Relaxed structures: In2GaAlP4

A uniaxial stress strained In2GaAlP4 along [010]. Positive strain is tensile. Indices refer to the conventional cell of the ordered crystal (Pm). On the hexagonal axes of the simpler crystal in which Al and Ga aren't told apart, [010] is of the type <11-20>. The atoms and the rest of the lattice relaxed, so that the only stress is the imposed one.

In2GaAlP4 (Pm), relaxed in HSE06 (our DFT code):
{"group": "Pm", "cell": {"a": 6.959, "b": 4.018, "c": 6.978, "beta": 109.41}, "sites": [["Al", "1a", 0.5003, 0, 0.4998], ["Ga", "1b", 0.0001, 0.5, 0.5004], ["In", "1a", 0.0002, 0, 0.0018], ["In", "1b", 0.5008, 0.5, 0.0018], ["P", "1a", 0.1304, 0, 0.3896], ["P", "1a", 0.6192, 0, 0.8578], ["P", "1b", 0.1196, 0.5, 0.8591], ["P", "1b", 0.6294, 0.5, 0.3899]]}

In2GaAlP4 (Pm), relaxed in r2SCAN (our DFT code):
{"group": "Pm", "cell": {"a": 6.957, "b": 4.018, "c": 6.979, "beta": 109.38}, "sites": [["Al", "1a", 0.5003, 0, 0.4999], ["Ga", "1b", 0, 0.5, 0.5004], ["In", "1a", 0.0003, 0, 0.0019], ["In", "1b", 0.5009, 0.5, 0.002], ["P", "1a", 0.1303, 0, 0.39], ["P", "1a", 0.619, 0, 0.8573], ["P", "1b", 0.1194, 0.5, 0.8582], ["P", "1b", 0.6298, 0.5, 0.3902]]}

In2GaAlP4 (Pm), relaxed in SCAN+rVV10 (VASP):
{"group": "Pm", "cell": {"a": 6.932, "b": 3.996, "c": 6.948, "beta": 109.44}, "sites": [["Al", "1a", 0.5001, 0, 0.4952], ["Ga", "1b", 0.9986, 0.5, 0.5038], ["In", "1a", 0.0002, 0, 0.0076], ["In", "1b", 0.5011, 0.5, 0.997], ["P", "1a", 0.1316, 0, 0.3948], ["P", "1a", 0.6195, 0, 0.853], ["P", "1b", 0.1195, 0.5, 0.8633], ["P", "1b", 0.6294, 0.5, 0.3854]]}

In2GaAlP4 (Pm), -1% uniaxial strain along [010], relaxed in HSE06 (our DFT code):
{"group": "Pm", "cell": {"a": 6.982, "b": 3.978, "c": 7.001, "beta": 109.65}, "sites": [["Al", "1a", 0.5001, 0, 0.5001], ["Ga", "1b", 0, 0.5, 0.5006], ["In", "1a", 0.9996, 0, 0.0023], ["In", "1b", 0.5002, 0.5, 0.0023], ["P", "1a", 0.1307, 0, 0.3893], ["P", "1a", 0.6195, 0, 0.8573], ["P", "1b", 0.12, 0.5, 0.8586], ["P", "1b", 0.63, 0.5, 0.3895]]}

In2GaAlP4 (Pm), -1% uniaxial strain along [010], relaxed in PBEsol (our DFT code):
{"group": "Pm", "cell": {"a": 6.957, "b": 3.965, "c": 6.975, "beta": 109.64}, "sites": [["Al", "1a", 0.4999, 0, 0.4994], ["Ga", "1b", 0.9998, 0.5, 0.5003], ["In", "1a", 0.9997, 0, 0.0027], ["In", "1b", 0.5003, 0.5, 0.0027], ["P", "1a", 0.1302, 0, 0.3898], ["P", "1a", 0.6195, 0, 0.8572], ["P", "1b", 0.1198, 0.5, 0.8581], ["P", "1b", 0.6308, 0.5, 0.3898]]}

In2GaAlP4 (Pm), -1% uniaxial strain along [010], relaxed in r2SCAN (our DFT code):
{"group": "Pm", "cell": {"a": 6.979, "b": 3.978, "c": 7.002, "beta": 109.63}, "sites": [["Al", "1a", 0.5002, 0, 0.5001], ["Ga", "1b", 0.9999, 0.5, 0.5007], ["In", "1a", 0.9996, 0, 0.0025], ["In", "1b", 0.5003, 0.5, 0.0025], ["P", "1a", 0.1306, 0, 0.3898], ["P", "1a", 0.6193, 0, 0.8568], ["P", "1b", 0.1197, 0.5, 0.8577], ["P", "1b", 0.6304, 0.5, 0.3899]]}

In2GaAlP4 (Pm), -1% uniaxial strain along [010], relaxed in SCAN+rVV10 (VASP):
{"group": "Pm", "cell": {"a": 6.944, "b": 3.956, "c": 6.979, "beta": 109.67}, "sites": [["Al", "1a", 0.4998, 0, 0.5042], ["Ga", "1b", 0.0007, 0.5, 0.4966], ["In", "1a", 0.9993, 0, 0.997], ["In", "1b", 0.5004, 0.5, 0.0084], ["P", "1a", 0.1309, 0, 0.3842], ["P", "1a", 0.6185, 0, 0.8614], ["P", "1b", 0.1196, 0.5, 0.8537], ["P", "1b", 0.6308, 0.5, 0.3946]]}

In2GaAlP4 (Pm), -2% uniaxial strain along [010], relaxed in HSE06 (our DFT code):
{"group": "Pm", "cell": {"a": 7.004, "b": 3.938, "c": 7.023, "beta": 109.88}, "sites": [["Al", "1a", 0.5, 0, 0.5004], ["Ga", "1b", 0.9999, 0.5, 0.5009], ["In", "1a", 0.9989, 0, 0.0028], ["In", "1b", 0.4995, 0.5, 0.0029], ["P", "1a", 0.1311, 0, 0.389], ["P", "1a", 0.6198, 0, 0.8568], ["P", "1b", 0.1203, 0.5, 0.8581], ["P", "1b", 0.6305, 0.5, 0.3892]]}

In2GaAlP4 (Pm), -2% uniaxial strain along [010], relaxed in PBEsol (our DFT code):
{"group": "Pm", "cell": {"a": 6.981, "b": 3.925, "c": 6.998, "beta": 109.88}, "sites": [["Al", "1a", 0.4997, 0, 0.4997], ["Ga", "1b", 0.9998, 0.5, 0.5006], ["In", "1a", 0.999, 0, 0.0032], ["In", "1b", 0.4996, 0.5, 0.0033], ["P", "1a", 0.1307, 0, 0.3894], ["P", "1a", 0.6198, 0, 0.8568], ["P", "1b", 0.1201, 0.5, 0.8575], ["P", "1b", 0.6314, 0.5, 0.3894]]}

In2GaAlP4 (Pm), -2% uniaxial strain along [010], relaxed in r2SCAN (our DFT code):
{"group": "Pm", "cell": {"a": 7.002, "b": 3.938, "c": 7.025, "beta": 109.86}, "sites": [["Al", "1a", 0.5002, 0, 0.5004], ["Ga", "1b", 0.9999, 0.5, 0.5009], ["In", "1a", 0.9989, 0, 0.003], ["In", "1b", 0.4996, 0.5, 0.0031], ["P", "1a", 0.131, 0, 0.3895], ["P", "1a", 0.6196, 0, 0.8564], ["P", "1b", 0.12, 0.5, 0.8572], ["P", "1b", 0.6309, 0.5, 0.3896]]}

In2GaAlP4 (Pm), -2% uniaxial strain along [010], relaxed in SCAN+rVV10 (VASP):
{"group": "Pm", "cell": {"a": 6.97, "b": 3.916, "c": 6.998, "beta": 109.98}, "sites": [["Al", "1a", 0.5, 0, 0.4957], ["Ga", "1b", 0, 0.5, 0.5057], ["In", "1a", 0.9985, 0, 0.0077], ["In", "1b", 0.4993, 0.5, 0.9979], ["P", "1a", 0.1323, 0, 0.3939], ["P", "1a", 0.6193, 0, 0.8519], ["P", "1b", 0.1198, 0.5, 0.8626], ["P", "1b", 0.6307, 0.5, 0.3846]]}

In2GaAlP4 (Pm), -3% uniaxial strain along [010], relaxed in HSE06 (our DFT code):
{"group": "Pm", "cell": {"a": 7.026, "b": 3.898, "c": 7.045, "beta": 110.11}, "sites": [["Al", "1a", 0.4999, 0, 0.5006], ["Ga", "1b", 0.9998, 0.5, 0.5011], ["In", "1a", 0.9982, 0, 0.0033], ["In", "1b", 0.4988, 0.5, 0.0034], ["P", "1a", 0.1315, 0, 0.3887], ["P", "1a", 0.6201, 0, 0.8563], ["P", "1b", 0.1206, 0.5, 0.8576], ["P", "1b", 0.631, 0.5, 0.3889]]}

In2GaAlP4 (Pm), -3% uniaxial strain along [010], relaxed in PBEsol (our DFT code):
{"group": "Pm", "cell": {"a": 7.004, "b": 3.885, "c": 7.021, "beta": 110.12}, "sites": [["Al", "1a", 0.4996, 0, 0.5], ["Ga", "1b", 0.9997, 0.5, 0.5009], ["In", "1a", 0.9983, 0, 0.0038], ["In", "1b", 0.4989, 0.5, 0.0039], ["P", "1a", 0.1311, 0, 0.3891], ["P", "1a", 0.6201, 0, 0.8563], ["P", "1b", 0.1205, 0.5, 0.857], ["P", "1b", 0.632, 0.5, 0.389]]}

In2GaAlP4 (Pm), -3% uniaxial strain along [010], relaxed in r2SCAN (our DFT code):
{"group": "Pm", "cell": {"a": 7.024, "b": 3.898, "c": 7.047, "beta": 110.09}, "sites": [["Al", "1a", 0.5, 0, 0.5007], ["Ga", "1b", 0.9998, 0.5, 0.5012], ["In", "1a", 0.9982, 0, 0.0035], ["In", "1b", 0.4989, 0.5, 0.0036], ["P", "1a", 0.1314, 0, 0.3892], ["P", "1a", 0.6199, 0, 0.8559], ["P", "1b", 0.1203, 0.5, 0.8567], ["P", "1b", 0.6315, 0.5, 0.3892]]}

In2GaAlP4 (Pm), -3% uniaxial strain along [010], relaxed in SCAN+rVV10 (VASP):
{"group": "Pm", "cell": {"a": 6.994, "b": 3.876, "c": 7.022, "beta": 110.24}, "sites": [["Al", "1a", 0.5001, 0, 0.4962], ["Ga", "1b", 0.0001, 0.5, 0.5056], ["In", "1a", 0.9982, 0, 0.0087], ["In", "1b", 0.4981, 0.5, 0.9983], ["P", "1a", 0.1328, 0, 0.3937], ["P", "1a", 0.6196, 0, 0.8517], ["P", "1b", 0.1198, 0.5, 0.8617], ["P", "1b", 0.6313, 0.5, 0.3842]]}

In2GaAlP4 (Pm), -3% uniaxial strain along [010], relaxed in LDA (CP2K):
{"group": "Pm", "cell": {"a": 6.955, "b": 3.859, "c": 6.975, "beta": 110.1}, "sites": [["Al", "1a", 0.4996, 0, 0.4998], ["Ga", "1b", 0.9995, 0.5, 0.5009], ["In", "1a", 0.9983, 0, 0.004], ["In", "1b", 0.4991, 0.5, 0.004], ["P", "1a", 0.1313, 0, 0.3894], ["P", "1a", 0.6199, 0, 0.8556], ["P", "1b", 0.1205, 0.5, 0.857], ["P", "1b", 0.6317, 0.5, 0.3893]]}

In2GaAlP4 (Pm), -3% uniaxial strain along [010], other dimensions held, relaxed in HSE06 (our DFT code):
{"group": "Pm", "cell": {"a": 6.959, "b": 3.898, "c": 6.978, "beta": 109.41}, "sites": [["Al", "1a", 0.5, 0, 0.5003], ["Ga", "1b", 0, 0.5, 0.5009], ["In", "1a", 0.9979, 0, 0.0036], ["In", "1b", 0.4986, 0.5, 0.0038], ["P", "1a", 0.1319, 0, 0.3888], ["P", "1a", 0.6197, 0, 0.8561], ["P", "1b", 0.1203, 0.5, 0.8574], ["P", "1b", 0.6315, 0.5, 0.3891]]}

In2GaAlP4 (Pm), -3% uniaxial strain along [010], other dimensions held, relaxed in PBEsol (our DFT code):
{"group": "Pm", "cell": {"a": 6.934, "b": 3.885, "c": 6.951, "beta": 109.39}, "sites": [["Al", "1a", 0.4997, 0, 0.4996], ["Ga", "1b", 0.9999, 0.5, 0.5006], ["In", "1a", 0.9979, 0, 0.0041], ["In", "1b", 0.4986, 0.5, 0.0043], ["P", "1a", 0.1315, 0, 0.3892], ["P", "1a", 0.6197, 0, 0.856], ["P", "1b", 0.1201, 0.5, 0.8568], ["P", "1b", 0.6326, 0.5, 0.3893]]}

In2GaAlP4 (Pm), -3% uniaxial strain along [010], other dimensions held, relaxed in r2SCAN (our DFT code):
{"group": "Pm", "cell": {"a": 6.957, "b": 3.898, "c": 6.98, "beta": 109.38}, "sites": [["Al", "1a", 0.5002, 0, 0.5004], ["Ga", "1b", 0.0001, 0.5, 0.5009], ["In", "1a", 0.9978, 0, 0.0038], ["In", "1b", 0.4986, 0.5, 0.0041], ["P", "1a", 0.1319, 0, 0.3892], ["P", "1a", 0.6194, 0, 0.8556], ["P", "1b", 0.1199, 0.5, 0.8565], ["P", "1b", 0.6321, 0.5, 0.3895]]}

In2GaAlP4 (Pm), -3% uniaxial strain along [010], other dimensions held, relaxed in SCAN+rVV10 (VASP):
{"group": "Pm", "cell": {"a": 6.931, "b": 3.876, "c": 6.951, "beta": 109.44}, "sites": [["Al", "1a", 0.4992, 0, 0.497], ["Ga", "1b", 0.0015, 0.5, 0.504], ["In", "1a", 0.9964, 0, 0.0047], ["In", "1b", 0.4991, 0.5, 0.004], ["P", "1a", 0.1324, 0, 0.3902], ["P", "1a", 0.6183, 0, 0.8526], ["P", "1b", 0.1204, 0.5, 0.8594], ["P", "1b", 0.6327, 0.5, 0.3881]]}
